Relaxed structures: TiIr3

In TiIr3, a fraction x of the Ti atoms was replaced by Nb. Every composition used one cell of 12 atoms with 3 of these sites, and the atoms and the lattice relaxed.

TiIr3 (R-3m), relaxed in r2SCAN (VASP):
{"group": "R-3m", "cell": {"a": 5.455, "c": 6.682}, "sites": [["Ir", "9e", 0, 0.5, 0], ["Ti", "3a", 0, 0, 0]]}

TiIr3 (R-3m), relaxed in PBEsol (VASP):
{"group": "R-3m", "cell": {"a": 5.422, "c": 6.642}, "sites": [["Ir", "9e", 0, 0.5, 0], ["Ti", "3a", 0, 0, 0]]}

TiIr3 (R-3m), relaxed in LDA (Quantum ESPRESSO):
{"group": "R-3m", "cell": {"a": 5.388, "c": 6.601}, "sites": [["Ir", "9e", 0, 0.5, 0], ["Ti", "3a", 0, 0, 0]]}

Ti2NbIr9 (P-3m1), relaxed in PBEsol (VASP):
{"group": "P-3m1", "cell": {"a": 5.446, "c": 6.669}, "sites": [["Ir", "3e", 0, 0.5, 0], ["Ir", "6i", 0.1672, 0.3345, 0.3346], ["Nb", "1a", 0, 0, 0], ["Ti", "2d", "1/3", "2/3", 0.6686]]}

Ti2NbIr9 (P-3m1), relaxed in LDA (Quantum ESPRESSO):
{"group": "P-3m1", "cell": {"a": 5.413, "c": 6.628}, "sites": [["Ir", "3e", 0, 0.5, 0], ["Ir", "6i", 0.1673, 0.3346, 0.3348], ["Nb", "1a", 0, 0, 0], ["Ti", "2d", "1/3", "2/3", 0.6686]]}

TiNb2Ir9 (P-3m1), relaxed in PBEsol (VASP):
{"group": "P-3m1", "cell": {"a": 5.469, "c": 6.697}, "sites": [["Ir", "3e", 0, 0.5, 0], ["Ir", "6i", 0.1662, 0.3323, 0.332], ["Nb", "2d", "1/3", "2/3", 0.6649], ["Ti", "1a", 0, 0, 0]]}

TiNb2Ir9 (P-3m1), relaxed in LDA (Quantum ESPRESSO):
{"group": "P-3m1", "cell": {"a": 5.437, "c": 6.658}, "sites": [["Ir", "3e", 0, 0.5, 0], ["Ir", "6i", 0.1661, 0.3322, 0.3319], ["Nb", "2d", "1/3", "2/3", 0.6648], ["Ti", "1a", 0, 0, 0]]}

NbIr3 (started in R-3m), relaxed in LDA (Quantum ESPRESSO):
{"group": "Pm-3m", "cell": {"a": 3.861}, "sites": [["Ir", "3c", 0, 0.5, 0.5], ["Nb", "1a", 0, 0, 0]]}
